Computed properties of SrPtO3 (Imma)

The starting structure is a calculated one from the Open Quantum Materials Database.

The geometry is from HSE06 (our DFT code, 420 eV cutoff) under symmetry constraints. Single-point runs followed with mBJ (VASP). Values from r2SCAN (our DFT code) and the machine-learned potential MACE-MPA-0 follow a separate relaxation.

Computing times, on virtual CPUs of a shared AMD EPYC server
Method | k-points | One run
HSE06 (our DFT code) | 6×6×6 | 52 s on 4 CPUs
r2SCAN (our DFT code) | 6×6×6 | 59 s on 1 CPU
mBJ (VASP) | 6×6×6 | not given
HLE17 (VASP) | 6×6×6 | not given
HISS (our DFT code) | 3×3×3 | 30 s on 1 CPU
MACE-MPA-0 | n/a | under 1 s on 1 CPU
One run is the wall time to compute the 10-atom cell from scratch, at fixed geometry with those k-points, plus any analysis of its bands, orbitals and charges, which differs between methods. Semilocal runs correct the energies, forces and stresses of HISS (our DFT code) for a coarse k-mesh, and a single run's time leaves them out.

Spin-orbit coupling is left out of the properties listed below, though the crystal holds Pt.

The crystal is orthorhombic (Imma). Its primitive cell in fractional coordinates:
a, b, c = 5.578, 5.578, 5.578 Å; α, β, γ = 121.04°, 90.37°, 118.55°
O 0.1621 0.9121 0.25
O 0.8379 0.0879 0.75
O 0.304 0.5 0.304
O 0.696 0.5 0.696
O 0.696 0 0.196
O 0.304 0 0.804
Sr 0.7437 0.4937 0.25
Sr 0.2563 0.5063 0.75
Pt 0 0 0
Pt 0.5 0 0.5

Sr has 5 O at 2.38 to 2.49 Å; Pt has 6 O at 2.02 to 2.03 Å.

Property | HSE06 | r2SCAN | MACE-MPA-0 | mBJ
Band gap (eV) | 1.40 | 0.41 | n/a | 0.74
Formation energy (eV/atom) | −1.465 | −1.650 | −1.587 | n/a
Volume per atom (Å³) | 12.30 | 12.52 | 13.14 | n/a
Harmonic-mean electron mass (m_e) | n/a | 1.878 | n/a | n/a
Harmonic-mean hole mass (m_e) | n/a | 1.66 | n/a | 1.77
Highest TO phonon at Γ (cm⁻¹) | 706 | 640 | 517 | n/a

The hybrid HISS in our DFT code disagrees on the harmonic-mean electron mass, giving 0.494 m_e.

At 0 K, HSE06 finds no imaginary vibration at the zone centre, though PBEsol in our DFT code finds it unstable against strain.